MgSn2Br6 (C2/m)

This crystal was derived from MgGe2I6 (C2/m) by replacing Ge by Sn, then replacing I by Br.

How was it computed?
The geometry is from r2SCAN+rVV10 (VASP, 450 eV cutoff) under symmetry constraints. Single-point runs followed with the hybrid HSE06 (VASP). Values from rev-vdW-DF2 (VASP) follow a separate relaxation.

Computing times, on virtual CPUs of a shared Intel Xeon server
Method | k-points | One run
r2SCAN+rVV10 (VASP) | 6×3×6 | not given
rev-vdW-DF2 (VASP) | 6×3×6 | not given
GLLB-SC (GPAW) | 6×3×6 | 2.9 min on 4 CPUs
HLE17 (VASP) | 6×3×6 | not given
M06-SX (VASP) | 4×2×4 | not given
HSE06 (VASP) | 4×2×4 | not given
One run is the wall time to compute the 9-atom cell from scratch, at fixed geometry with those k-points, plus any analysis of its bands, orbitals and charges, which differs between methods. Semilocal runs correct the energies, forces and stresses of M06-SX (VASP) and HSE06 (VASP) for a coarse k-mesh, and a single run's time leaves them out.

The formation energy's elemental references include the Br2 molecule. The HSE06 k-mesh is coarse, which can put its gap about 0.05 eV off.

Where are the atoms?
The crystal is monoclinic, C2/m (No. 12), with a = 16.887 Å, b = 4.070 Å, c = 8.025 Å, β = 91.7°. Its sites are Mg 2a (0, 0, 0); Sn 4i (0.6779, 0, 0.273); Br 4i (0.8471, 0, 0.012), 4i (0.1468, 0, 0.514), 4i (0.5100, 0, 0.230).

What does the calculation predict?
Band gap (eV): r2SCAN+rVV10 gives 2.73, HSE06 gives 3.25, rev-vdW-DF2 gives 2.36
Formation energy (eV/atom): r2SCAN+rVV10 gives −1.309, rev-vdW-DF2 gives −1.266
Volume per atom (Å³): r2SCAN+rVV10 gives 30.63, rev-vdW-DF2 gives 30.73
Bulk modulus (GPa): r2SCAN+rVV10 gives 19, rev-vdW-DF2 gives 18
Harmonic-mean electron mass (m_e): r2SCAN+rVV10 gives 0.501, HSE06 gives 0.487, rev-vdW-DF2 gives 0.493

In r2SCAN+rVV10 the gap is indirect; the valence edge is mainly Br p and Sn s; the conduction edge is mainly Sn p. HLE17 in the program VASP disagrees on the harmonic-mean electron mass, giving 0.682 m_e. Local-orbital LDA in the program SIESTA disagrees on the volume per atom, giving 27.89 Å³.

What is known of its stability?
At 0 K, rev-vdW-DF2 finds no imaginary vibration at the zone centre.